Relaxed structures: TiNbO4

In TiNbO4, every Nb atom was replaced by V or Ta. Each began in the structure of TiNbO4, and the atoms and the lattice relaxed within its symmetry.

TiVO4 (Cmmm), spin-polarized, relaxed in PBEsol (GPAW):
{"group": "Cmmm", "cell": {"a": 6.455, "b": 6.515, "c": 2.884}, "sites": [["O", "4g", 0.1993, 0.5, 0], ["O", "4j", 0, 0.1939, 0.5], ["Ti", "2c", 0, 0.5, 0.5], ["V", "2a", 0, 0, 0]]}

TiVO4 (Cmmm), held on the lattice of TiNbO4, spin-polarized, relaxed in PBEsol (GPAW):
{"group": "Cmmm", "cell": {"a": 6.619, "b": 6.75, "c": 2.957}, "sites": [["O", "4g", 0.1946, 0.5, 0], ["O", "4j", 0, 0.1888, 0.5], ["Ti", "2c", 0, 0.5, 0.5], ["V", "2a", 0, 0, 0]]}
